Relaxed structures: MgCdF4

One point defect at a time was put into strained MgCdF4: F vacancy (4-fold site); Mg vacancy; Cd vacancy. The perfect cell has 24 atoms. Its lattice was held, and the atoms relaxed.

MgCdF4 (Cmmm), under +1.5% of biaxial strain in the (010) plane ({110} on the underlying tetragonal axes), relaxed in PBEsol (GPAW):
{"group": "Cmmm", "cell": {"a": 6.919, "b": 7.06, "c": 3.29}, "sites": [["Cd", "2a", 0, 0, 0], ["F", "4g", 0.18, 0.5, 0], ["F", "4j", 0, 0.2154, 0.5], ["Mg", "2c", 0, 0.5, 0.5]]}

A neutral F vacancy (4-fold site) in MgCdF4 (Cmmm), under +1.5% of biaxial strain in the (010) plane ({110} on the underlying tetragonal axes), 24-atom cell, spin-polarized, relaxed in PBEsol (GPAW):
{"group": "Imm2", "cell": {"a": 7.06, "b": 13.159, "c": 6.919}, "sites": [["Cd", "2a", 0, 0, 0.0019], ["Cd", "2b", 0, 0.5, 0.0016], ["Cd", "4d", 0, 0.2501, 0.9888], ["F", "2a", 0, 0, 0.3212], ["F", "2a", 0, 0, 0.6835], ["F", "2b", 0, 0.5, 0.3552], ["F", "4d", 0, 0.2406, 0.3092], ["F", "4d", 0, 0.2492, 0.6719], ["F", "8e", 0.2186, 0.373, 0.014], ["F", "8e", 0.2209, 0.1245, 0.0025], ["Mg", "4d", 0, 0.1219, 0.5009], ["Mg", "4d", 0, 0.3618, 0.4745]]}

A neutral Mg vacancy in MgCdF4 (Cmmm), under +1.5% of biaxial strain in the (010) plane ({110} on the underlying tetragonal axes), 24-atom cell, spin-polarized, relaxed in PBEsol (GPAW):
{"group": "Immm", "cell": {"a": 6.919, "b": 7.06, "c": 13.159}, "sites": [["Cd", "4i", 0, 0, 0.1262], ["Cd", "4i", 0, 0, 0.3745], ["F", "4g", 0, 0.1883, 0], ["F", "4h", 0, 0.2118, 0.5], ["F", "8l", 0, 0.2099, 0.2467], ["F", "8m", 0.1775, 0.5, 0.3762], ["F", "8m", 0.1998, 0.5, 0.1463], ["Mg", "2b", 0, 0.5, 0.5], ["Mg", "4j", 0, 0.5, 0.2522]]}

A neutral Cd vacancy in MgCdF4 (Cmmm), under +1.5% of biaxial strain in the (010) plane ({110} on the underlying tetragonal axes), 24-atom cell, spin-polarized, relaxed in PBEsol (GPAW):
{"group": "Immm", "cell": {"a": 6.919, "b": 7.06, "c": 13.159}, "sites": [["Cd", "2c", 0, 0, 0.5], ["Cd", "4i", 0, 0, 0.2388], ["F", "4e", 0.1454, 0.5, 0.5], ["F", "4f", 0.1828, 0.5, 0], ["F", "8l", 0, 0.2084, 0.369], ["F", "8l", 0, 0.2214, 0.1286], ["F", "8m", 0.1818, 0.5, 0.2477], ["Mg", "4j", 0, 0.5, 0.1224], ["Mg", "4j", 0, 0.5, 0.3631]]}
